CoCdAs (P4/nmm)

The starting structure is that of LiCoAs (P4/nmm), with Li replaced by Cd.

Method
Quantum ESPRESSO relaxed the cell in PBEsol, with GBRV 1.5 ultrasoft PBEsol pseudopotentials, cutoffs of 45 Ry for the orbitals and 360 Ry for the density, and Gaussian smearing of 0.1 eV. A copy was also relaxed with the machine-learned potential MACE-MPA-0.

Computing times, on virtual CPUs of a shared server
Method | k-points | One run
PBEsol (Quantum ESPRESSO) | 9×9×6 | 2.1 min on 8 CPUs
MACE-MPA-0 | n/a | under 1 s on 1 CPU
One run is the wall time to compute the 6-atom cell from scratch, at fixed geometry with those k-points, plus any analysis of its bands, orbitals and charges, which differs between methods.

The density of states is a broadened average over interpolated bands, and can be 20% or more from the value at the Fermi level itself. Bulk CoCdAs was computed with parallel spins. At its relaxed geometry under PBEsol, the lower of two antiparallel starts ends within 15 meV per magnetic atom, so the true order is left open.

Structure
The crystal is tetragonal (P4/nmm). Its primitive cell in extended XYZ format, in Å:
6
Lattice="4.0252 0 0 0 4.0252 0 0 0 5.9635" pbc="T T T"
Co 2.013 2.013 0
Co 0 0 0
As 2.013 0 4.66
As 0 2.013 1.303
Cd 0 2.013 4.019
Cd 2.013 0 1.945

Properties
Property | Method and value
Formation energy (eV/atom) | PBEsol gives −0.053, MACE-MPA-0 gives −0.083
Spin moment per atom (μB) | PBEsol gives 0.25
Volume per atom (Å³) | PBEsol gives 16.10, MACE-MPA-0 gives 16.96
Bulk modulus (GPa) | MACE-MPA-0 gives 94
Density of states at E_F (states/eV per atom) | PBEsol gives 0.57
Shear modulus (GPa) | MACE-MPA-0 gives 10
Debye temperature from elasticity (K) | MACE-MPA-0 gives 148
Highest phonon at Γ (cm⁻¹) | MACE-MPA-0 gives 212

It has no band gap in PBEsol, and the states at the Fermi level are mainly Co d.

Stability
At 0 K, PBEsol in the program VASP finds no imaginary vibration at the zone centre.